Relaxed structures: K2Pb2S3

In K2Pb2S3, a fraction x of the K atoms was replaced by Rb. Every composition used one cell of 7 atoms with 2 of these sites, and the atoms and the lattice relaxed.

K2Pb2S3 (C2/m), relaxed in r2SCAN (our DFT code):
{"group": "C2/m", "cell": {"a": 14.206, "b": 4.375, "c": 7.607, "beta": 103.03}, "sites": [["K", "4i", 0.1377, 0, 0.3689], ["Pb", "4i", 0.1271, 0.5, 0.9083], ["S", "2a", 0, 0, 0], ["S", "4i", 0.2472, 0, 0.7772]]}

K2Pb2S3 (C2/m), relaxed in PBEsol (our DFT code):
{"group": "C2/m", "cell": {"a": 14.061, "b": 4.313, "c": 7.643, "beta": 103.5}, "sites": [["K", "4i", 0.1396, 0, 0.3639], ["Pb", "4i", 0.1279, 0.5, 0.9121], ["S", "2a", 0, 0, 0], ["S", "4i", 0.2422, 0, 0.7733]]}

K2Pb2S3 (C2/m), relaxed in BEEF-vdW (VASP):
{"group": "C2/m", "cell": {"a": 14.425, "b": 4.442, "c": 7.809, "beta": 103.68}, "sites": [["K", "4i", 0.14, 0, 0.3636], ["Pb", "4i", 0.1283, 0.5, 0.913], ["S", "2a", 0, 0, 0], ["S", "4i", 0.2424, 0, 0.7735]]}

K2Pb2S3 (C2/m), relaxed in WC (GPAW):
{"group": "C2/m", "cell": {"a": 14.043, "b": 4.309, "c": 7.63, "beta": 103.45}, "sites": [["K", "4i", 0.1391, 0, 0.3645], ["Pb", "4i", 0.1276, 0.5, 0.9112], ["S", "2a", 0, 0, 0], ["S", "4i", 0.2428, 0, 0.774]]}

K2Pb2S3 (C2/m), relaxed in r2SCAN+SOC (our DFT code):
{"group": "C2/m", "cell": {"a": 14.194, "b": 4.381, "c": 7.484, "beta": 102.32}, "sites": [["K", "4i", 0.1351, 0, 0.374], ["Pb", "4i", 0.1265, 0.5, 0.9051], ["S", "2a", 0, 0, 0], ["S", "4i", 0.2483, 0.5, 0.2206]]}

K2Pb2S3 (C2/m), relaxed in HISS (our DFT code):
{"group": "C2/m", "cell": {"a": 14.167, "b": 4.36, "c": 7.629, "beta": 103.73}, "sites": [["K", "4i", 0.1395, 0, 0.3675], ["Pb", "4i", 0.1266, 0.5, 0.9099], ["S", "2a", 0, 0, 0], ["S", "4i", 0.2467, 0, 0.7803]]}

K2Pb2S3 (C2/m), relaxed in LDA (CP2K):
{"group": "C2/m", "cell": {"a": 13.808, "b": 4.234, "c": 7.051, "beta": 100.19}, "sites": [["K", "4i", 0.1289, 0, 0.3845], ["Pb", "4i", 0.1272, 0.5, 0.892], ["S", "2a", 0, 0, 0], ["S", "4i", 0.2431, 0.5, 0.2211]]}

RbKPb2S3 (Cm), relaxed in PBEsol (our DFT code):
{"group": "Cm", "cell": {"a": 14.08, "b": 4.319, "c": 7.721, "beta": 102.37}, "sites": [["K", "2a", 0.1402, 0, 0.3672], ["Pb", "2a", 0.1262, 0.5, 0.9132], ["Pb", "2a", 0.3685, 0, 0.0846], ["Rb", "2a", 0.3711, 0.5, 0.6285], ["S", "2a", 0.0001, 0, 0.0131], ["S", "2a", 0.2412, 0, 0.7737], ["S", "2a", 0.2527, 0.5, 0.2197]]}

RbKPb2S3 (Cm), relaxed in BEEF-vdW (VASP):
{"group": "Cm", "cell": {"a": 14.448, "b": 4.45, "c": 7.848, "beta": 102.0}, "sites": [["K", "2a", 0.1394, 0, 0.3683], ["Pb", "2a", 0.1274, 0.5, 0.9138], ["Pb", "2a", 0.368, 0, 0.0841], ["Rb", "2a", 0.3729, 0.5, 0.6262], ["S", "2a", 0.2425, 0, 0.7737], ["S", "2a", 0.2506, 0.5, 0.2194], ["S", "2a", 0.4992, 0.5, 0.0144]]}

RbKPb2S3 (Cm), relaxed in WC (GPAW):
{"group": "Cm", "cell": {"a": 14.067, "b": 4.316, "c": 7.713, "beta": 102.33}, "sites": [["K", "2a", 0.1398, 0, 0.3676], ["Pb", "2a", 0.126, 0.5, 0.9125], ["Pb", "2a", 0.3686, 0, 0.0852], ["Rb", "2a", 0.3716, 0.5, 0.6279], ["S", "2a", 0.0001, 0, 0.0133], ["S", "2a", 0.2417, 0, 0.7744], ["S", "2a", 0.2521, 0.5, 0.219]]}

RbKPb2S3 (Cm), relaxed in r2SCAN+SOC (our DFT code):
{"group": "Cm", "cell": {"a": 14.236, "b": 4.386, "c": 7.475, "beta": 100.56}, "sites": [["K", "2a", 0.1349, 0, 0.3802], ["Pb", "2a", 0.1254, 0.5, 0.9045], ["Pb", "2a", 0.3696, 0, 0.094], ["Rb", "2a", 0.378, 0.5, 0.6126], ["S", "2a", 0.2413, 0.5, 0.2144], ["S", "2a", 0.252, 0, 0.7801], ["S", "2a", 0.4988, 0.5, 0.0143]]}

RbKPb2S3 (Cm), relaxed in HISS (our DFT code):
{"group": "Cm", "cell": {"a": 14.189, "b": 4.366, "c": 7.703, "beta": 102.57}, "sites": [["K", "2a", 0.1398, 0, 0.3703], ["Pb", "2a", 0.1254, 0.5, 0.9114], ["Pb", "2a", 0.37, 0, 0.0874], ["Rb", "2a", 0.3713, 0.5, 0.6239], ["S", "2a", 0.2459, 0, 0.7812], ["S", "2a", 0.2481, 0.5, 0.2135], ["S", "2a", 0.4995, 0.5, 0.0122]]}

RbKPb2S3 (Cm), relaxed in HSE06 (VASP):
{"group": "Cm", "cell": {"a": 14.267, "b": 4.382, "c": 7.824, "beta": 102.82}, "sites": [["K", "2a", 0.1413, 0, 0.3662], ["Pb", "2a", 0.1265, 0.5, 0.9155], ["Pb", "2a", 0.3688, 0, 0.0828], ["Rb", "2a", 0.3697, 0.5, 0.6287], ["S", "2a", 0.2418, 0, 0.7776], ["S", "2a", 0.2521, 0.5, 0.2166], ["S", "2a", 0.4998, 0.5, 0.0126]]}

RbKPb2S3 (Cm), relaxed in LDA (CP2K):
{"group": "Cm", "cell": {"a": 13.854, "b": 4.237, "c": 7.038, "beta": 98.48}, "sites": [["K", "2a", 0.3708, 0.5, 0.6083], ["Pb", "2a", 0.1313, 0.5, 0.8935], ["Pb", "2a", 0.3741, 0, 0.1085], ["Rb", "2a", 0.1162, 0, 0.399], ["S", "2a", 0.001, 0, 0.9845], ["S", "2a", 0.2433, 0.5, 0.2215], ["S", "2a", 0.2633, 0, 0.7847]]}

Rb2Pb2S3 (C2/m), unstable to distortion according to a learned potential, relaxed in PBEsol (our DFT code) (doubtful: two programs disagree under PBEsol):
{"group": "C2/m", "cell": {"a": 14.118, "b": 4.325, "c": 7.847, "beta": 101.69}, "sites": [["Pb", "4i", 0.1297, 0.5, 0.917], ["Rb", "4i", 0.1312, 0, 0.3728], ["S", "2a", 0, 0, 0], ["S", "4i", 0.2451, 0, 0.7808]]}

Rb2Pb2S3 (C2/m), unstable to distortion according to a learned potential, relaxed in BEEF-vdW (VASP):
{"group": "C2/m", "cell": {"a": 14.489, "b": 4.456, "c": 7.907, "beta": 100.56}, "sites": [["Pb", "4i", 0.1309, 0.5, 0.9165], ["Rb", "4i", 0.1278, 0, 0.3779], ["S", "2a", 0, 0, 0], ["S", "4i", 0.2491, 0, 0.7809]]}

Rb2Pb2S3 (C2/m), unstable to distortion according to a learned potential, relaxed in r2SCAN+SOC (our DFT code):
{"group": "C2/m", "cell": {"a": 14.295, "b": 4.389, "c": 7.558, "beta": 99.63}, "sites": [["Pb", "4i", 0.1288, 0.5, 0.9072], ["Rb", "4i", 0.1243, 0, 0.3902], ["S", "2a", 0, 0, 0], ["S", "4i", 0.2431, 0.5, 0.2134]]}

Rb2Pb2S3 (C2/m), unstable to distortion according to a learned potential, relaxed in HISS (our DFT code):
{"group": "C2/m", "cell": {"a": 14.227, "b": 4.373, "c": 7.814, "beta": 101.82}, "sites": [["Pb", "4i", 0.1286, 0.5, 0.9145], ["Rb", "4i", 0.1306, 0, 0.3774], ["S", "2a", 0, 0, 0], ["S", "4i", 0.2499, 0.5, 0.2124]]}

Rb2Pb2S3 (C2/m), unstable to distortion according to a learned potential, relaxed in HSE06 (VASP):
{"group": "C2/m", "cell": {"a": 14.306, "b": 4.391, "c": 7.96, "beta": 102.14}, "sites": [["Pb", "4i", 0.1298, 0.5, 0.9194], ["Rb", "4i", 0.1325, 0, 0.3719], ["S", "2a", 0, 0, 0], ["S", "4i", 0.2457, 0, 0.7843]]}

Rb2Pb2S3 (C2/m), unstable to distortion according to a learned potential, relaxed in LDA (CP2K):
{"group": "C2/m", "cell": {"a": 13.929, "b": 4.235, "c": 7.127, "beta": 97.69}, "sites": [["Pb", "4i", 0.1294, 0.5, 0.8949], ["Rb", "4i", 0.1192, 0, 0.4016], ["S", "2a", 0, 0, 0], ["S", "4i", 0.2391, 0.5, 0.2146]]}
